Relaxed structures: Ga2TeSe

Hydrostatic pressure was applied to Ga2TeSe. The atoms and the lattice relaxed at each pressure.

Ga2TeSe (P-6m2), relaxed in PBE+D3(BJ) (GPAW):
{"group": "P-6m2", "cell": {"a": 3.935, "c": 16.282}, "sites": [["Ga", "2g", 0, 0, 0.4251], ["Ga", "2i", "2/3", "1/3", 0.0755], ["Se", "2g", 0, 0, 0.1437], ["Te", "2i", "2/3", "1/3", 0.3424]]}

Ga2TeSe (P-6m2), at 2 GPa, relaxed in PBE+D3(BJ) (GPAW):
{"group": "P-6m2", "cell": {"a": 3.881, "c": 15.799}, "sites": [["Ga", "2g", 0, 0, 0.4236], ["Ga", "2i", "2/3", "1/3", 0.077], ["Se", "2g", 0, 0, 0.1479], ["Te", "2i", "2/3", "1/3", 0.3378]]}

Ga2TeSe (P-6m2), at 4 GPa, relaxed in PBE+D3(BJ) (GPAW):
{"group": "P-6m2", "cell": {"a": 3.835, "c": 15.528}, "sites": [["Ga", "2g", 0, 0, 0.423], ["Ga", "2i", "2/3", "1/3", 0.0777], ["Se", "2g", 0, 0, 0.1504], ["Te", "2i", "2/3", "1/3", 0.335]]}

Ga2TeSe (P-6m2), at 8 GPa, relaxed in PBE+D3(BJ) (GPAW):
{"group": "P-6m2", "cell": {"a": 3.756, "c": 15.2}, "sites": [["Ga", "2g", 0, 0, 0.4225], ["Ga", "2i", "2/3", "1/3", 0.0782], ["Se", "2g", 0, 0, 0.1536], ["Te", "2i", "2/3", "1/3", 0.3316]]}
